Relaxed structures: VCoNi2Si5

Films of VCoNi2Si5 with (010) faces were cut to different thicknesses. Each has the bulk's composition, and bare surfaces. Indices refer to the conventional cell of the ordered crystal (Imm2). On the tetragonal axes of the simpler crystal in which Co and Ni aren't told apart, (010) is of the type {100}. The in-plane lattice was held at the bulk's, and all atoms relaxed.

The (010) surface of VCoNi2Si5 (Imm2), 3.8 Å film, relaxed in r2SCAN:
18
Lattice="3.7875 0 0 0 16.2059 0 0 0 14.8955" pbc="T T F"
Ni 1.894 13.118 5.848
Si 0 14.398 5.793
Si 0 1.925 6.055
Ni 1.894 3.159 6.265
Si 0 11.708 6.366
Si 0 4.425 6.865
Co 0 16.199 7.135
V 0 9.304 7.327
Si 1.894 14.896 7.391
Si 0 6.793 7.504
V 1.894 1.201 7.569
Co 1.894 8.096 7.761
Si 1.894 12.528 8.03
Si 1.894 3.605 8.53
Ni 0 11.262 8.63
Si 1.894 10.028 8.84
Ni 0 5.015 9.048
Si 1.894 6.295 9.102

The (010) surface of VCoNi2Si5 (Imm2), 3.8 Å film, relaxed in PBEsol:
18
Lattice="3.7816 0 0 0 16.1995 0 0 0 14.8955" pbc="T T F"
Si 0 14.376 5.83
Ni 1.891 13.1 5.894
Si 0 1.919 6.056
Ni 1.891 3.163 6.239
Si 0 11.699 6.386
Si 0 4.431 6.813
Co 0 16.191 7.152
V 0 9.315 7.349
Si 1.891 14.903 7.429
V 1.891 1.215 7.546
Si 0 6.803 7.467
Co 1.891 8.091 7.743
Si 1.891 12.531 8.083
Si 1.891 3.599 8.509
Ni 0 11.263 8.657
Si 1.891 10.019 8.839
Ni 0 5.001 9.002
Si 1.891 6.276 9.065

The (010) surface of VCoNi2Si5 (Imm2), 5.7 Å film, relaxed in r2SCAN:
27
Lattice="3.7875 0 0 0 16.2059 0 0 0 16.791" pbc="T T F"
V 0 9.446 6.42
Si 0 1.285 6.529
Ni 1.894 2.691 6.516
Si 0 4.031 6.503
Si 0 12.128 6.468
Si 0 14.875 6.463
Si 0 6.859 6.579
Co 1.894 8.158 6.625
Ni 1.894 13.523 6.558
V 1.894 1.277 8.395
Si 1.894 4.014 8.395
Ni 0 5.362 8.395
Si 1.894 6.747 8.395
Si 1.894 9.493 8.395
Ni 0 10.815 8.395
Si 1.894 12.155 8.395
Si 1.894 14.868 8.395
Co 0 16.159 8.395
Si 0 6.859 10.212
Co 1.894 8.158 10.166
Ni 1.894 13.523 10.233
Si 0 1.285 10.262
Ni 1.894 2.691 10.275
Si 0 4.031 10.288
Si 0 12.128 10.323
Si 0 14.875 10.328
V 0 9.446 10.371

The (010) surface of VCoNi2Si5 (Imm2), 5.7 Å film, relaxed in PBEsol:
27
Lattice="3.7816 0 0 0 16.1995 0 0 0 16.791" pbc="T T F"
V 0 9.439 6.443
Si 0 1.303 6.548
Ni 1.891 2.696 6.512
Si 0 4.042 6.491
Si 0 12.117 6.458
Si 0 14.857 6.465
Si 0 6.856 6.572
Co 1.891 8.152 6.62
Ni 1.891 13.509 6.556
V 1.891 1.278 8.395
Si 1.891 4.002 8.395
Ni 0 5.364 8.395
Si 1.891 6.749 8.395
Si 1.891 9.482 8.395
Ni 0 10.811 8.395
Si 1.891 12.153 8.395
Si 1.891 14.861 8.395
Co 0 16.149 8.395
Si 0 1.303 10.243
Si 0 6.856 10.219
Co 1.891 8.152 10.171
Ni 1.891 13.509 10.235
Ni 1.891 2.696 10.279
Si 0 4.042 10.3
V 0 9.439 10.348
Si 0 12.117 10.333
Si 0 14.857 10.326
